Crystal record: Pb2CdSe3 (Immm)

Pb2CdSe3 was derived from Pb2HgTe3 (Immm; itself made from PbTe by substitution) by replacing Te by Se, then replacing Hg by Cd.

Method
PBE: plane-wave DFT (VASP), gave the structure
PET-OMat-S: machine-learned potential, relaxed for itself
LDA: plane-wave DFT (Quantum ESPRESSO), at the PBE geometry

Computing times, on virtual CPUs of a shared server
Method | k-points | One run
PBE (VASP) | 8×8×8 | not given
LDA (Quantum ESPRESSO) | 8×8×8 | 3.4 min on 4 CPUs
PET-OMat-S | n/a | under 1 s on 1 CPU
One run is the wall time to compute the 6-atom cell from scratch, at fixed geometry with those k-points, plus any analysis of its bands, orbitals and charges, which differs between methods.

Spin-orbit coupling is left out of the properties listed below, though the crystal holds Pb.

Structure
The crystal is orthorhombic, Immm (No. 71), with a = 4.256 Å, b = 6.153 Å, c = 12.803 Å. Its sites are Se 2a (0, 0, 0), 4i (0, 0, 0.3497); Cd 2d (0, 1/2, 0); Pb 4j (1/2, 0, 0.1671). Cd has 6 Se at 2.87 to 3.08 Å; Pb has 6 Se at 3.02 to 3.16 Å.

Properties
Band gap (eV): PBE gives 0.28, LDA gives 0.14
Formation energy (eV/atom): PBE gives −0.527, PET-OMat-S gives −0.525
Volume per atom (Å³): PBE gives 27.94, PET-OMat-S gives 27.92
Bulk modulus (GPa): PET-OMat-S gives 48

Stability
At 0 K, PET-OMat-S finds it unstable, with imaginary vibration at the zone centre (down to 41i cm⁻¹).